Relaxed structures: HfSiS

In HfSiS, every S atom was replaced by O, Se or Te. Each began in the structure of HfSiS, and the atoms and the lattice relaxed within its symmetry.

HfSiO (P4/nmm), relaxed in PBEsol (VASP):
{"group": "P4/nmm", "origin": 2, "cell": {"a": 3.262, "c": 7.163}, "sites": [["Hf", "2c", 0.25, 0.25, 0.6917], ["O", "2c", 0.25, 0.25, 0.3907], ["Si", "2a", 0.25, 0.75, 0]]}

HfSiO (P4/nmm), relaxed in LDA (GPAW):
{"group": "P4/nmm", "origin": 2, "cell": {"a": 3.238, "c": 7.128}, "sites": [["Hf", "2c", 0.25, 0.25, 0.6914], ["O", "2c", 0.25, 0.25, 0.3899], ["Si", "2a", 0.25, 0.75, 0]]}

HfSiSe (P4/nmm), held on the lattice of HfSiS, relaxed in PBEsol (VASP):
{"group": "P4/nmm", "origin": 2, "cell": {"a": 3.494, "c": 7.939}, "sites": [["Hf", "2c", 0.25, 0.25, 0.7404], ["Se", "2c", 0.25, 0.25, 0.383], ["Si", "2a", 0.25, 0.75, 0]]}

HfSiSe (P4/nmm), held on the lattice of HfSiS, relaxed in LDA (GPAW):
{"group": "P4/nmm", "origin": 2, "cell": {"a": 3.475, "c": 7.886}, "sites": [["Hf", "2c", 0.25, 0.25, 0.74], ["Se", "2c", 0.25, 0.25, 0.383], ["Si", "2a", 0.25, 0.75, 0]]}
